Ga5Al2Sb7 (R3m)

Ga5Al2Sb7 was built from Ga5Al2As7 (R3m; itself made from GaAs by substitution) by replacing As by Sb.

We optimised the atoms and lattice with plane-wave r2SCAN in our DFT code, keeping the symmetry. We then ran the hybrid HSE06 (our DFT code) on the result.

Computing times, on virtual CPUs of a shared AMD EPYC server
Method | k-points | One run
r2SCAN (our DFT code) | 6×6×6 | 3.4 min on 1 CPU
TASK (VASP) | 6×6×6 | not given
SCAN (VASP) | 6×6×6 | not given
HSE06 (our DFT code) | 4×4×4 | 73 s on 6 CPUs
B1WC (VASP) | 4×4×4 | not given
One run is the wall time to compute the 14-atom cell from scratch, at fixed geometry with those k-points, plus any analysis of its bands, orbitals and charges, which differs between methods.

Spin-orbit coupling is left out of the properties listed below, though the crystal holds Sb. For the thermal conductivity, force constants were fitted to randomly displaced supercells, with k-meshes of their own, for the phonons' Boltzmann equation with three-phonon, four-phonon and isotope scattering. The crystal is perfect, ordered and at its 0 K volume, and conduction and scattering by electrons are left out. With r2SCAN or PBEsol, half of about 90 measured crystals came within a fifth and nine in ten within a factor of 2, not counting the softest and most anharmonic, for which no value is given. Where no program gave Born charges under r2SCAN, PBEsol's were used, which in eleven tests changed a value by up to 4%. A random alloy can conduct several times less than an ordered one, and tens of times less if its masses differ widely. A learned potential lacks long-range dipole forces, and is typically 10 to 25% from DFT.

Property | Method and value
Band gap (eV) | r2SCAN gives 0.59, HSE06 gives 0.92
Formation energy (eV/atom) | r2SCAN gives −0.238
Volume per atom (Å³) | r2SCAN gives 29.03
Mean lattice thermal conductivity at 300 K (W/(m K)) | r2SCAN gives 35.8

In r2SCAN the gap is direct; the valence edge is mainly Sb p; the conduction edge is mainly Ga s and Sb s. rVV10 in the program VASP disagrees on the band gap, giving 0.06 eV. PBEsol in our DFT code disagrees on the band gap, giving 0.20 eV.

The measured band gap is 1.11 eV at 300 K (Chellu et al., 2021; on samples of about this composition whose sites are disordered), while HSE06 gives 0.92 eV.

At 0 K, r2SCAN finds no imaginary vibration at the zone centre.

The crystal is trigonal, R3m (No. 160, hexagonal axes), with a = 4.349 Å, c = 74.438 Å. Its sites are Al 3a (0, 0, 0.7142), 3a (0, 0, 0.8571); Ga 3a (0, 0, 0.9998), 3a (0, 0, 0.4287), 3a (0, 0, 0.1428), 3a (0, 0, 0.5716), 3a (0, 0, 0.2857); Sb 3a (0, 0, 0.0356), 3a (0, 0, 0.7501), 3a (0, 0, 0.4643), 3a (0, 0, 0.1785), 3a (0, 0, 0.8931), 3a (0, 0, 0.6072), 3a (0, 0, 0.3214).